Relaxed structures: ZrFe4Si2

Films of ZrFe4Si2 with (001) faces were cut to different thicknesses. Each has the bulk's composition, and bare surfaces. The in-plane lattice was held at the bulk's, and all atoms relaxed.

ZrFe4Si2 (P42/mnm), spin-polarized, relaxed in r2SCAN:
{"group": "P4_2/mnm", "cell": {"a": 7.014, "c": 3.793}, "sites": [["Fe", "8i", 0.0964, 0.3518, 0.5], ["Si", "4f", 0.2129, 0.7871, 0.5], ["Zr", "2a", 0, 0, 0]]}

ZrFe4Si2 (P42/mnm), spin-polarized, relaxed in r2SCAN+rVV10:
{"group": "P4_2/mnm", "cell": {"a": 6.978, "c": 3.797}, "sites": [["Fe", "8i", 0.0971, 0.3524, 0.5], ["Si", "4f", 0.213, 0.787, 0.5], ["Zr", "2a", 0, 0, 0]]}

The (001) surface of ZrFe4Si2 (P42/mnm), 3.7 Å film, spin-polarized, relaxed in r2SCAN:
14
Lattice="7.0154 0 0 0 7.0154 0 0 0 14.831" pbc="T T F"
Si 5.262 1.754 6.221
Si 1.754 5.262 6.221
Fe 2.664 0.844 6.447
Fe 0.844 2.664 6.447
Fe 6.172 4.351 6.447
Fe 4.351 6.172 6.447
Zr 0 0 7.415
Zr 3.508 3.508 7.416
Fe 4.351 0.844 8.384
Fe 6.172 2.664 8.384
Fe 0.844 4.351 8.384
Fe 2.664 6.172 8.384
Si 1.754 1.754 8.61
Si 5.262 5.262 8.61

The (001) surface of ZrFe4Si2 (P42/mnm), 3.7 Å film, spin-polarized, relaxed in PBEsol:
14
Lattice="6.8417 0 0 0 6.8417 0 0 0 14.831" pbc="T T F"
Si 5.131 1.71 6.204
Si 1.71 5.131 6.204
Fe 2.612 0.808 6.531
Fe 0.808 2.612 6.531
Fe 6.033 4.229 6.531
Fe 4.229 6.033 6.531
Zr 0 0 7.416
Zr 3.421 3.421 7.415
Fe 4.229 0.809 8.3
Fe 6.033 2.612 8.3
Fe 0.809 4.229 8.3
Fe 2.612 6.033 8.3
Si 1.711 1.711 8.627
Si 5.131 5.131 8.627

The (001) surface of ZrFe4Si2 (P42/mnm), 5.5 Å film, spin-polarized, relaxed in r2SCAN:
21
Lattice="7.0154 0 0 0 7.0154 0 0 0 16.6621" pbc="T T F"
Si 5.475 1.541 6.311
Si 1.541 5.475 6.311
Fe 2.502 0.639 6.452
Fe 0.639 2.502 6.452
Fe 6.377 4.513 6.452
Fe 4.513 6.377 6.452
Zr 3.508 3.508 6.715
Zr 0 0 8.331
Fe 4.216 1.055 8.331
Si 1.972 1.972 8.331
Fe 5.96 2.8 8.331
Fe 1.055 4.216 8.331
Si 5.044 5.044 8.331
Fe 2.8 5.96 8.331
Zr 3.508 3.508 9.947
Fe 2.502 0.639 10.21
Fe 0.639 2.502 10.21
Fe 6.377 4.513 10.21
Fe 4.513 6.377 10.21
Si 5.475 1.541 10.351
Si 1.541 5.475 10.351

The (001) surface of ZrFe4Si2 (P42/mnm), 5.5 Å film, spin-polarized, relaxed in PBEsol:
21
Lattice="6.8417 0 0 0 6.8417 0 0 0 16.6621" pbc="T T F"
Si 5.353 1.489 6.323
Si 1.489 5.353 6.323
Fe 2.47 0.642 6.469
Fe 0.642 2.47 6.469
Fe 6.199 4.371 6.469
Fe 4.371 6.199 6.469
Zr 3.421 3.421 6.728
Zr 0 0 8.331
Fe 4.126 0.989 8.331
Si 1.905 1.905 8.331
Fe 5.852 2.716 8.331
Fe 0.989 4.126 8.331
Si 4.937 4.937 8.331
Fe 2.716 5.852 8.331
Zr 3.421 3.421 9.934
Fe 2.47 0.642 10.193
Fe 0.642 2.47 10.193
Fe 6.199 4.371 10.193
Fe 4.371 6.199 10.193
Si 5.353 1.489 10.339
Si 1.489 5.353 10.339

The (001) surface of ZrFe4Si2 (P42/mnm), 7.3 Å film, spin-polarized, relaxed in r2SCAN:
28
Lattice="7.0154 0 0 0 7.0154 0 0 0 18.4931" pbc="T T F"
Si 5.478 1.537 6.288
Si 1.537 5.478 6.288
Fe 2.503 0.645 6.418
Fe 0.645 2.503 6.418
Fe 6.37 4.512 6.418
Fe 4.512 6.37 6.418
Zr 3.508 3.508 6.699
Zr 0 0 8.298
Fe 4.189 1.057 8.291
Si 1.986 1.986 8.322
Fe 5.958 2.826 8.291
Fe 1.057 4.189 8.291
Si 5.03 5.03 8.322
Fe 2.826 5.958 8.291
Fe 2.451 0.682 10.202
Si 5.493 1.522 10.172
Fe 0.682 2.451 10.202
Zr 3.508 3.508 10.195
Fe 6.334 4.565 10.202
Si 1.522 5.493 10.172
Fe 4.565 6.334 10.202
Zr 0 0 11.794
Fe 4.153 1.005 12.075
Fe 6.011 2.862 12.075
Fe 1.005 4.153 12.075
Fe 2.862 6.011 12.075
Si 1.971 1.971 12.205
Si 5.045 5.045 12.205

The (001) surface of ZrFe4Si2 (P42/mnm), 7.3 Å film, spin-polarized, relaxed in PBEsol:
28
Lattice="6.8417 0 0 0 6.8417 0 0 0 18.4931" pbc="T T F"
Si 5.351 1.491 6.33
Si 1.491 5.351 6.33
Fe 2.43 0.663 6.499
Fe 0.663 2.43 6.499
Fe 6.178 4.412 6.499
Fe 4.412 6.178 6.499
Zr 3.421 3.421 6.768
Zr 0 0 8.234
Fe 4.039 1.001 8.295
Fe 5.841 2.803 8.295
Fe 1.001 4.039 8.295
Fe 2.803 5.841 8.295
Si 1.926 1.926 8.393
Si 4.915 4.915 8.393
Si 5.347 1.495 10.1
Si 1.495 5.347 10.1
Fe 2.42 0.618 10.198
Fe 0.618 2.42 10.198
Fe 6.224 4.422 10.198
Fe 4.422 6.224 10.198
Zr 3.421 3.421 10.259
Zr 0 0 11.725
Fe 4.084 0.991 11.994
Fe 5.851 2.757 11.994
Fe 0.991 4.084 11.994
Fe 2.757 5.851 11.994
Si 1.93 1.93 12.163
Si 4.912 4.912 12.163

The (001) surface of ZrFe4Si2 (P42/mnm), 9.2 Å film, spin-polarized, relaxed in r2SCAN:
35
Lattice="7.0154 0 0 0 7.0154 0 0 0 20.3242" pbc="T T F"
Si 5.467 1.549 6.235
Si 1.549 5.467 6.235
Fe 2.511 0.651 6.376
Fe 0.651 2.511 6.376
Fe 6.365 4.504 6.376
Fe 4.504 6.365 6.376
Zr 3.508 3.508 6.657
Zr 0 0 8.217
Fe 4.203 1.047 8.258
Si 1.992 1.992 8.291
Fe 5.968 2.812 8.258
Fe 1.047 4.203 8.258
Si 5.024 5.024 8.291
Fe 2.812 5.968 8.258
Fe 2.468 0.665 10.162
Si 5.526 1.489 10.162
Fe 0.665 2.468 10.162
Zr 3.508 3.508 10.162
Fe 6.351 4.547 10.162
Si 1.489 5.526 10.162
Fe 4.547 6.351 10.162
Si 1.992 1.992 12.033
Si 5.024 5.024 12.033
Zr 0 0 12.107
Fe 4.203 1.047 12.067
Fe 5.968 2.812 12.067
Fe 1.047 4.203 12.067
Fe 2.812 5.968 12.067
Zr 3.508 3.508 13.667
Fe 2.511 0.651 13.948
Fe 0.651 2.511 13.948
Fe 6.365 4.504 13.948
Fe 4.504 6.365 13.948
Si 5.467 1.549 14.089
Si 1.549 5.467 14.089

The (001) surface of ZrFe4Si2 (P42/mnm), 9.2 Å film, spin-polarized, relaxed in PBEsol:
35
Lattice="6.8417 0 0 0 6.8417 0 0 0 20.3242" pbc="T T F"
Si 5.347 1.494 6.315
Si 1.494 5.347 6.315
Fe 2.444 0.657 6.487
Fe 0.657 2.444 6.487
Fe 6.184 4.398 6.487
Fe 4.398 6.184 6.487
Zr 3.421 3.421 6.718
Zr 0 0 8.239
Fe 4.065 1.001 8.304
Fe 5.841 2.777 8.304
Fe 1.001 4.065 8.304
Fe 2.777 5.841 8.304
Si 1.927 1.927 8.358
Si 4.914 4.914 8.358
Fe 2.412 0.596 10.162
Si 5.368 1.473 10.162
Fe 0.596 2.412 10.162
Zr 3.421 3.421 10.162
Fe 6.245 4.429 10.162
Si 1.473 5.368 10.162
Fe 4.429 6.245 10.162
Fe 4.065 1.001 12.02
Si 1.927 1.927 11.966
Fe 5.841 2.777 12.02
Fe 1.001 4.065 12.02
Si 4.914 4.914 11.966
Fe 2.777 5.841 12.02
Zr 0 0 12.085
Zr 3.421 3.421 13.606
Fe 2.444 0.657 13.837
Fe 0.657 2.444 13.837
Fe 6.184 4.398 13.837
Fe 4.398 6.184 13.837
Si 5.347 1.494 14.009
Si 1.494 5.347 14.009

The (001) surface of ZrFe4Si2 (P42/mnm), 9.2 Å film, spin-polarized, relaxed in r2SCAN+rVV10:
35
Lattice="6.9817 0 0 0 6.9817 0 0 0 20.3242" pbc="T T F"
Si 5.443 1.539 6.225
Si 1.539 5.443 6.225
Fe 2.498 0.657 6.362
Fe 0.657 2.498 6.362
Fe 6.325 4.483 6.362
Fe 4.483 6.325 6.362
Zr 3.491 3.491 6.652
Zr 0 0 8.218
Fe 4.19 1.037 8.252
Si 1.981 1.981 8.289
Fe 5.945 2.792 8.252
Fe 1.037 4.19 8.252
Si 5.001 5.001 8.289
Fe 2.792 5.945 8.252
Fe 2.46 0.667 10.162
Si 5.499 1.483 10.162
Fe 0.667 2.46 10.162
Zr 3.491 3.491 10.162
Fe 6.314 4.521 10.162
Si 1.483 5.499 10.162
Fe 4.521 6.314 10.162
Si 1.981 1.981 12.035
Si 5.001 5.001 12.035
Zr 0 0 12.106
Fe 4.19 1.037 12.072
Fe 5.945 2.792 12.072
Fe 1.037 4.19 12.072
Fe 2.792 5.945 12.072
Zr 3.491 3.491 13.672
Fe 2.498 0.657 13.962
Fe 0.657 2.498 13.962
Fe 6.325 4.483 13.962
Fe 4.483 6.325 13.962
Si 5.443 1.539 14.099
Si 1.539 5.443 14.099
